Relaxed structures: Pt2Sn3

The amount of Ga in Pt2Sn3 was varied, by putting it in place of one Sn atom (10-fold site) in cells of 40 and 10 atoms. In each cell the atoms and the lattice relaxed.

Pt2Sn3 (P63/mmc), relaxed in BEEF-vdW (VASP):
{"group": "P6_3/mmc", "cell": {"a": 4.454, "c": 13.316}, "sites": [["Pt", "4f", "1/3", "2/3", 0.1431], ["Sn", "2b", 0, 0, 0.25], ["Sn", "4f", "1/3", "2/3", 0.5715]]}

Pt2Sn3 (P63/mmc), relaxed in HSE06 (our DFT code):
{"group": "P6_3/mmc", "cell": {"a": 4.355, "c": 13.034}, "sites": [["Pt", "4f", "1/3", "2/3", 0.1429], ["Sn", "2b", 0, 0, 0.25], ["Sn", "4f", "1/3", "2/3", 0.5712]]}

Pt2Sn3 (P63/mmc), relaxed in HISS (our DFT code):
{"group": "P6_3/mmc", "cell": {"a": 4.331, "c": 12.985}, "sites": [["Pt", "4f", "1/3", "2/3", 0.1428], ["Sn", "2b", 0, 0, 0.25], ["Sn", "4f", "1/3", "2/3", 0.5707]]}

Ga substituting for Sn (10-fold site) in Pt2Sn3 (P63/mmc), 4.17% Ga, relaxed in r2SCAN (our DFT code):
{"group": "P3m1", "cell": {"a": 8.697, "c": 13.064}, "sites": [["Ga", "1a", 0, 0, 0.5717], ["Pt", "1a", 0, 0, 0.1412], ["Pt", "1a", 0, 0, 0.3551], ["Pt", "1c", "2/3", "1/3", 0.6436], ["Pt", "1c", "2/3", "1/3", 0.8563], ["Pt", "3d", 0.0022, 0.5011, 0.3584], ["Pt", "3d", 0.1611, 0.3222, 0.6412], ["Pt", "3d", 0.1671, 0.3341, 0.856], ["Pt", "3d", 0.5, 0.0001, 0.1438], ["Sn", "1a", 0, 0, 0.9282], ["Sn", "1b", "1/3", "2/3", 0.2542], ["Sn", "1b", "1/3", "2/3", 0.7498], ["Sn", "1c", "2/3", "1/3", 0.071], ["Sn", "1c", "2/3", "1/3", 0.4297], ["Sn", "3d", 0.0014, 0.5007, 0.5716], ["Sn", "3d", 0.1627, 0.3254, 0.4322], ["Sn", "3d", 0.1672, 0.3344, 0.0707], ["Sn", "3d", 0.3298, 0.1649, 0.7468], ["Sn", "3d", 0.3334, 0.1667, 0.2506], ["Sn", "3d", 0.5003, 0.0006, 0.9284]]}

Ga substituting for Sn (10-fold site) in Pt2Sn3 (P63/mmc), 4.17% Ga, relaxed in PBEsol (our DFT code):
{"group": "P3m1", "cell": {"a": 8.667, "c": 13.005}, "sites": [["Ga", "1a", 0, 0, 0.5715], ["Pt", "1a", 0, 0, 0.1418], ["Pt", "1a", 0, 0, 0.3545], ["Pt", "1c", "2/3", "1/3", 0.6442], ["Pt", "1c", "2/3", "1/3", 0.8557], ["Pt", "3d", 0.0024, 0.5012, 0.3578], ["Pt", "3d", 0.1608, 0.3217, 0.6418], ["Pt", "3d", 0.1672, 0.3343, 0.8553], ["Pt", "3d", 0.5001, 0.0001, 0.1444], ["Sn", "1a", 0, 0, 0.928], ["Sn", "1b", "1/3", "2/3", 0.2538], ["Sn", "1b", "1/3", "2/3", 0.7493], ["Sn", "1c", "2/3", "1/3", 0.0712], ["Sn", "1c", "2/3", "1/3", 0.4295], ["Sn", "3d", 0.0015, 0.5007, 0.5719], ["Sn", "3d", 0.1628, 0.3256, 0.432], ["Sn", "3d", 0.1672, 0.3344, 0.0709], ["Sn", "3d", 0.3301, 0.1651, 0.7472], ["Sn", "3d", 0.3335, 0.1667, 0.2506], ["Sn", "3d", 0.5003, 0.0005, 0.9283]]}

Ga substituting for Sn (10-fold site) in Pt2Sn3 (P63/mmc), 4.17% Ga, relaxed in BEEF-vdW (VASP):
{"group": "P3m1", "cell": {"a": 8.862, "c": 13.339}, "sites": [["Ga", "1a", 0, 0, 0.5718], ["Pt", "1a", 0, 0, 0.1413], ["Pt", "1a", 0, 0, 0.3541], ["Pt", "1c", "2/3", "1/3", 0.6444], ["Pt", "1c", "2/3", "1/3", 0.856], ["Pt", "3d", 0.0023, 0.5012, 0.3581], ["Pt", "3d", 0.1605, 0.321, 0.6414], ["Pt", "3d", 0.167, 0.3339, 0.8554], ["Pt", "3d", 0.5, 0, 0.1443], ["Sn", "1a", 0, 0, 0.9282], ["Sn", "1b", "1/3", "2/3", 0.2543], ["Sn", "1b", "1/3", "2/3", 0.7494], ["Sn", "1c", "2/3", "1/3", 0.0711], ["Sn", "1c", "2/3", "1/3", 0.4296], ["Sn", "3d", 0.0013, 0.5007, 0.5718], ["Sn", "3d", 0.1626, 0.3253, 0.432], ["Sn", "3d", 0.1672, 0.3345, 0.0708], ["Sn", "3d", 0.3301, 0.1651, 0.7473], ["Sn", "3d", 0.3335, 0.1668, 0.2506], ["Sn", "3d", 0.5001, 0.0003, 0.9283]]}

Ga substituting for Sn (10-fold site) in Pt2Sn3 (P63/mmc), 4.17% Ga, relaxed in HSE06 (our DFT code):
{"group": "P3m1", "cell": {"a": 8.672, "c": 13.038}, "sites": [["Ga", "1a", 0, 0, 0.5723], ["Pt", "1a", 0, 0, 0.1411], ["Pt", "1a", 0, 0, 0.3546], ["Pt", "1c", "2/3", "1/3", 0.6436], ["Pt", "1c", "2/3", "1/3", 0.8562], ["Pt", "3d", 0.0022, 0.5011, 0.3582], ["Pt", "3d", 0.1618, 0.3236, 0.6416], ["Pt", "3d", 0.1671, 0.3341, 0.8559], ["Pt", "3d", 0.5, 0, 0.1439], ["Sn", "1a", 0, 0, 0.9283], ["Sn", "1b", "1/3", "2/3", 0.2541], ["Sn", "1b", "1/3", "2/3", 0.7499], ["Sn", "1c", "2/3", "1/3", 0.0709], ["Sn", "1c", "2/3", "1/3", 0.4297], ["Sn", "3d", 0.0013, 0.5007, 0.5712], ["Sn", "3d", 0.1626, 0.3253, 0.4324], ["Sn", "3d", 0.1672, 0.3344, 0.0705], ["Sn", "3d", 0.3301, 0.1651, 0.747], ["Sn", "3d", 0.3332, 0.1666, 0.2505], ["Sn", "3d", 0.5003, 0.0006, 0.9286]]}

Ga substituting for Sn (10-fold site) in Pt2Sn3 (P63/mmc), 4.17% Ga, relaxed in HISS (our DFT code):
{"group": "P3m1", "cell": {"a": 8.626, "c": 12.988}, "sites": [["Ga", "1a", 0, 0, 0.5714], ["Pt", "1a", 0, 0, 0.1413], ["Pt", "1a", 0, 0, 0.3549], ["Pt", "1c", "2/3", "1/3", 0.6436], ["Pt", "1c", "2/3", "1/3", 0.8562], ["Pt", "3d", 0, 0.5, 0.1438], ["Pt", "3d", 0.002, 0.501, 0.3582], ["Pt", "3d", 0.162, 0.324, 0.6416], ["Pt", "3d", 0.167, 0.3341, 0.856], ["Sn", "1a", 0, 0, 0.9288], ["Sn", "1b", "1/3", "2/3", 0.2539], ["Sn", "1b", "1/3", "2/3", 0.75], ["Sn", "1c", "2/3", "1/3", 0.0704], ["Sn", "1c", "2/3", "1/3", 0.4302], ["Sn", "3d", 0.0013, 0.5006, 0.5707], ["Sn", "3d", 0.1627, 0.3254, 0.4328], ["Sn", "3d", 0.1671, 0.3343, 0.07], ["Sn", "3d", 0.3301, 0.165, 0.7469], ["Sn", "3d", 0.3331, 0.1666, 0.2506], ["Sn", "3d", 0.5003, 0.0005, 0.9291]]}

Ga substituting for Sn (10-fold site) in Pt2Sn3 (P63/mmc), 16.7% Ga, relaxed in r2SCAN (our DFT code):
10
Lattice="4.2877 0 0 -2.1438 3.7132 0 0 0 13.0886" pbc="T T T"
Sn 2.144 1.238 0.911
Pt 0 2.475 1.899
Sn 0 0 3.335
Pt 0 2.475 4.719
Sn 2.144 1.238 5.741
Ga 0 2.475 7.47
Pt 2.144 1.238 8.379
Sn 0 0 9.678
Pt 2.144 1.238 11.171
Sn 0 2.475 12.139

Ga substituting for Sn (10-fold site) in Pt2Sn3 (P63/mmc), 16.7% Ga, relaxed in PBEsol (our DFT code):
10
Lattice="4.2741 0 0 -2.1371 3.7015 0 0 0 13.0175" pbc="T T T"
Sn 2.137 1.234 0.908
Pt 0 2.468 1.893
Sn 0 0 3.315
Pt 0 2.468 4.684
Sn 2.137 1.234 5.704
Ga 0 2.468 7.436
Pt 2.137 1.234 8.339
Sn 0 0 9.632
Pt 2.137 1.234 11.104
Sn 0 2.468 12.072

Ga substituting for Sn (10-fold site) in Pt2Sn3 (P63/mmc), 16.7% Ga, relaxed in BEEF-vdW (VASP):
10
Lattice="4.3725 0 0 -2.1862 3.7867 0 0 0 13.3144" pbc="T T T"
Sn 2.186 1.262 0.93
Pt 0 2.524 1.931
Sn 0 0 3.393
Pt 0 2.524 4.795
Sn 2.186 1.262 5.831
Ga 0 2.524 7.607
Pt 2.186 1.262 8.523
Sn 0 0 9.855
Pt 2.186 1.262 11.36
Sn 0 2.524 12.347

Ga substituting for Sn (10-fold site) in Pt2Sn3 (P63/mmc), 16.7% Ga, relaxed in HSE06 (our DFT code):
10
Lattice="4.2763 0 0 -2.1382 3.7034 0 0 0 13.0737" pbc="T T T"
Sn 2.138 1.234 0.905
Pt 0 2.469 1.894
Sn 0 0 3.327
Pt 0 2.469 4.702
Sn 2.138 1.234 5.735
Ga 0 2.469 7.46
Pt 2.138 1.234 8.375
Sn 0 0 9.683
Pt 2.138 1.234 11.157
Sn 0 2.469 12.13

Ga substituting for Sn (10-fold site) in Pt2Sn3 (P63/mmc), 16.7% Ga, relaxed in HISS (our DFT code):
10
Lattice="4.2529 0 0 -2.1265 3.6831 0 0 0 13.0304" pbc="T T T"
Sn 2.126 1.228 0.896
Pt 0 2.455 1.887
Sn 0 0 3.314
Pt 0 2.455 4.686
Sn 2.126 1.228 5.722
Ga 0 2.455 7.426
Pt 2.126 1.228 8.348
Sn 0 0 9.654
Pt 2.126 1.228 11.122
Sn 0 2.455 12.097
